Trigonal Ba3CoV2O9 from first principles

The starting structure is that of Ba3CoNb2O9 (C2/m), with Nb replaced by V.

VASP relaxed the atoms and the lattice in PBE+U, with PBE PAW potentials (O, V_pv, Co, Ba_sv_GW), a 520 eV cutoff, Gaussian smearing of 0.05 eV, U = 3.25 eV on V d, U = 3.32 eV on Co d and 5×5×3 k-points along the computed cell's own vectors. r2SCAN was run once at that geometry, with no U, from the same starting spins. The spins are collinear and spin–orbit coupling is left out, so no moment has an orbital part. An atom's moment is the part within a sphere round it, so the atoms' moments needn't add up to the cell's. In a test, such moments on V to Ni lay typically 0.2 to 0.4 μB from measured ordered moments.

Computing times, on virtual CPUs of a shared server
Method | k-points | Work | Runs | Total CPU time
PBE+U (VASP) | 5×5×3 | 1 cell of 15 atoms, relaxed | 27 | 13 h
r2SCAN (VASP) | 5×5×3 | 1 cell of 15 atoms, fixed geometry | 1 | 18 min
A total includes any relaxation, mostly from another method's geometry, and further runs for band edges, spin states, other properties or references, whose cells and meshes can differ.

A machine-learned potential finds that the relaxed structure, once disturbed, distorts and gains about 17 meV per atom or more. The PBE+U formation energy is against the pure elements, each relaxed by the same method but with no U on V or Co. It includes the fitted corrections of Wang et al. (2021) that the Materials Project uses: −0.687 eV for each O, −1.700 eV for each V and −1.638 eV for each Co. In a test on known compounds, such values lay typically 0.05 eV per atom from measured enthalpies, and over 0.18 in one case of ten. It doesn't show whether the crystal is stable against other compounds.

Net spin moment of the 15-atom cell: PBE+U gives 3.00 μB, r2SCAN gives 2.99 μB
Formation energy: PBE+U gives −2.681 eV/atom
Volume: PBE+U gives 12.92 Å³ per atom

In PBE+U the state given has parallel spins, and a gap at the computed k-points. Its spins started with sizes of 3 μB on V and 4 μB on Co. The crystal was relaxed from a start with parallel spins. No other order was tried, so the true one is left open. The same was done from low starting moments on Co, which ended 38 meV per atom higher, with up to 1.0 μB on Co. The relaxation kept the symmetry of the atoms and their starting spins. Any distortions of under 0.02 Å were then averaged out. The crystal started in the space group C2/m and ended in P-3m1.

The crystal is trigonal, P-3m1 (No. 164), with a = 5.667 Å, c = 6.968 Å. These and the sites are of the conventional cell, and the computed one has 15 atoms.

Element | Site | Position | Spin moment in PBE+U (μB) | Spin moment in r2SCAN (μB)
O | 3e | 0, 1/2, 0 | 0.00 | 0.01
O | 6i | 0.1757, 0.3515, 0.3206 | 0.02 | 0.04
V | 2d | 1/3, 2/3, 0.1779 | 0.06 | 0.02
Co | 1b | 0, 0, 1/2 | 2.71 | 2.68
Ba | 1a | 0, 0, 0 | 0.00 | 0.00
Ba | 2d | 2/3, 1/3, 0.3266 | 0.00 | 0.00